Relaxed structures: Mg2CdO3

The amount of P in Mg2CdO3 was varied, by putting it in place of one O atom (next to 2 Cd and 4 Mg) in cells of 36, 24 and 12 atoms. In each cell the atoms and the lattice relaxed.

P substituting for O (next to 2 Cd and 4 Mg) in Mg2CdO3 (C2/m), 5.56% P, spin-polarized, relaxed in PBEsol (VASP):
36
Lattice="-1.5061 3.1441 6.1614 -5.4425 1.5935 -6.1241 -6.9244 -4.702 0.0469" pbc="T T T"
Mg -8.005 -0.012 -5.108
O -5.953 0.009 -4.591
Cd -10.626 -1.418 -3.952
O -8.187 -1.514 -3.647
Mg -6.216 1.565 -3.055
Mg -6.215 -1.513 -3.039
O -11.099 0.047 -2.379
O -4.181 1.534 -2.38
Cd -8.751 -3.123 -2.059
Cd -8.732 0.025 -1.959
O -6.486 0.02 -1.463
O -6.487 3.116 -1.484
Mg -11.315 -1.711 -1.024
Mg -4.409 0.019 -0.968
O -2.242 0.004 -0.38
O -9.071 1.624 -0.353
O -9.059 -1.59 -0.349
Mg -6.918 -1.58 0.007
Mg -6.912 1.613 0.024
Mg -0.232 0.024 0.06
O -4.706 -1.534 0.363
O -4.7 1.551 0.41
P -11.667 0.046 0.59
Mg -2.553 1.61 1.028
Mg -9.258 0.003 1.094
O -7.305 0.038 1.529
O -7.441 -3.106 1.578
Cd -5.1 0.001 2.035
Cd -5.178 3.063 2.163
O -2.819 -0.01 2.451
O -9.643 -1.583 2.555
Mg -7.691 -1.58 3.191
O -5.662 1.614 3.716
Cd -3.271 1.568 4.124
O -8.005 0.068 4.633
Mg -5.93 0.161 5.032

P substituting for O (next to 2 Cd and 4 Mg) in Mg2CdO3 (C2/m), 8.33% P, spin-polarized, relaxed in PBEsol (VASP):
24
Lattice="0.0807 6.0662 0.0171 1.2996 0.0014 -5.8782 -8.4124 -1.6158 -0.5306" pbc="T T T"
O -5.093 1.378 -6.118
P -3.595 4.382 -5.63
Mg -1.163 1.575 -4.906
Mg -1.145 4.578 -4.901
Cd -5.18 -0.161 -4.451
O 0.91 1.466 -4.422
Cd -5.119 2.904 -4.428
O 0.961 4.6 -4.417
O -1.573 0.036 -3.55
O -1.397 3.083 -3.503
Mg 0.38 -0.021 -2.979
O -5.665 1.381 -2.954
Mg 0.608 3.061 -2.95
O -4.937 4.421 -2.34
Cd -2.58 4.572 -2.121
O -7.98 -0.175 -2.016
Cd -2.046 1.573 -2.015
O -7.88 3.019 -1.992
Mg -6.001 -0.032 -1.572
Mg -5.935 2.796 -1.556
O -2.228 0.04 -0.416
O -2.043 3.074 -0.388
Mg -0.231 -0.022 -0.105
Mg -0.008 3.059 -0.048

P substituting for O (next to 2 Cd and 4 Mg) in Mg2CdO3 (C2/m), 16.7% P, relaxed in PBEsol (VASP):
12
Lattice="0 2.9891 0 -0.0623 0 6.0935 9.0083 -1.4946 2.0954" pbc="T T T"
Cd 2.224 1.495 1.459
Mg 8.687 1.495 2.066
O 6.682 1.495 2.26
O 1.958 0 3.113
O 8.907 0 3.585
Mg 6.772 0 3.685
Mg 2.068 1.495 4.377
O 0.085 1.495 4.699
O 6.838 1.495 5.08
Mg 8.866 1.495 5.201
P 3.576 0 5.971
Cd 6.054 0 6.685
